Relaxed structures: SnS

In a sheet of SnS, every Sn atom was replaced by Ge or Pb. Each began in the structure of SnS, and the atoms and the in-plane lattice relaxed within its symmetry.

A sheet of GeS, relaxed in LDA:
4
Lattice="3.7131 0 0 0 3.9592 0 0 0 15.6763" pbc="T T F"
Ge 2.785 3.483 6.636
S 0.928 1.827 6.701
Ge 0.928 1.503 9.04
S 2.785 3.806 8.976

A sheet of PbS, relaxed in LDA:
4
Lattice="4.1214 0 0 0 4.1214 0 0 0 15.9291" pbc="T T F"
Pb 3.091 3.794 6.556
S 1.03 1.733 6.731
S 3.091 3.794 9.198
Pb 1.03 1.733 9.373

A sheet of GeS, held on the lattice of SnS, relaxed in LDA:
4
Lattice="4.0002 0 0 0 4.0288 0 0 0 15.9602" pbc="T T F"
Ge 3 3.502 6.796
S 1 1.901 6.863
S 3 3.915 9.097
Ge 1 1.488 9.164
